Relaxed structures: Ba2ZrTiO6

In Ba2ZrTiO6, every Ti atom was replaced by Nb, Sn, Hf or Pb. Each began in the structure of Ba2ZrTiO6, and the atoms and the lattice relaxed within its symmetry.

Ba2ZrTiO6 (P4/mmm), unstable to distortion according to a learned potential, relaxed in PBE (Quantum ESPRESSO):
{"group": "P4/mmm", "cell": {"a": 4.143, "c": 8.214}, "sites": [["Ba", "2h", 0.5, 0.5, 0.2391], ["O", "2e", 0, 0.5, 0.5], ["O", "2f", 0, 0.5, 0], ["O", "2g", 0, 0, 0.2381], ["Ti", "1a", 0, 0, 0], ["Zr", "1b", 0, 0, 0.5]]}

Ba2ZrPbO6 (P4/mmm), held on the lattice of Ba2ZrTiO6, relaxed in PBE (Quantum ESPRESSO):
{"group": "P4/mmm", "cell": {"a": 4.143, "c": 8.214}, "sites": [["Ba", "2h", 0.5, 0.5, 0.2514], ["O", "2e", 0, 0.5, 0.5], ["O", "2f", 0, 0.5, 0], ["O", "2g", 0, 0, 0.2551], ["Pb", "1a", 0, 0, 0], ["Zr", "1b", 0, 0, 0.5]]}
